Computed properties of Zr3Mg (Pmmm)

Zr3Mg was modelled from Zr3Zn (Pmmm) by replacing Zn by Mg.

PBEsol: plane-wave DFT (our DFT code), gave the structure
HSE06: hybrid DFT (our DFT code), relaxed for itself

Computing times, on virtual CPUs of a shared AMD EPYC server
Method | k-points | One run
PBEsol (our DFT code) | 11×9×5 | 15 s on 1 CPU
r2SCAN (our DFT code) | 11×9×5 | 29 s on 1 CPU
r2SCAN-L (VASP) | 11×9×5 | not given
HSE06 (our DFT code) | 9×7×4 | 48 s on 2 CPUs
HISS (our DFT code) | 9×7×4 | 98 s on 2 CPUs
One run is the wall time to compute the 4-atom cell from scratch, at fixed geometry with those k-points, plus any analysis of its bands, orbitals and charges, which differs between methods.

The plasma energy is the unscreened one, from the bands' slopes on the Fermi surface, which was sampled on a fine grid of its own, and not on the k-mesh. It is not the plasmon's energy, which is shifted by transitions between bands. Among metals that have been measured, Drude fits to optical data mostly come within 10% of such values for simple and noble metals. They are up to about 40% lower for transition metals and their compounds, and lower still for strongly correlated ones. The mean over directions is a root mean square. The product ρλ of resistivity and mean free path follows from the Fermi surface alone, which was sampled on a fine grid of its own, and not on the k-mesh. It assumes one mean free path λ for all electrons, and gives neither ρ nor λ by itself. The smaller it is, the less resistivity a thin film's or wire's surfaces add. As a guide to real films it is rough: among metals that have been measured, fits to resistivity against thickness match it for some, and are larger for most, at times tenfold. The mean over directions is a harmonic one. HSE06 tends to make a metal's bands too wide and its moments too large, so a GGA is often nearer to measurement.

data_Zr3Mg
_symmetry_space_group_name_H-M 'Pmmm'
_symmetry_Int_Tables_number 47
_cell_length_a 3.165
_cell_length_b 4.19
_cell_length_c 6.587
_cell_angle_alpha 90
_cell_angle_beta 90
_cell_angle_gamma 90
loop_
_atom_site_label
_atom_site_fract_x
_atom_site_fract_y
_atom_site_fract_z
Mg1 0 0 0.5
Zr1 0 0 0
Zr2 0.5 0.5 0.2452

At 0 K, PBEsol finds an imaginary vibration in a supercell of 128 atoms, which may only come from too few k-points, though PBEsol in the program VASP finds no imaginary vibration at the zone centre. In PBEsol it is unstable against its elements.

Formation energy (eV/atom): PBEsol gives 0.031, HSE06 gives 0.065
Volume per atom (Å³): PBEsol gives 21.84, HSE06 gives 23.03
Drude plasma energy (mean over directions), in eV: PBEsol gives 3.53
Resistivity times mean free path, ρλ (mean over directions), in 10⁻¹⁶ Ω m²: PBEsol gives 13.4

It has no band gap in PBEsol, and the states at the Fermi level are mainly Zr d. It has none in HSE06 or HISS either. The machine-learned potential PET-OMat-S has no result, as it relaxes the crystal to another structure.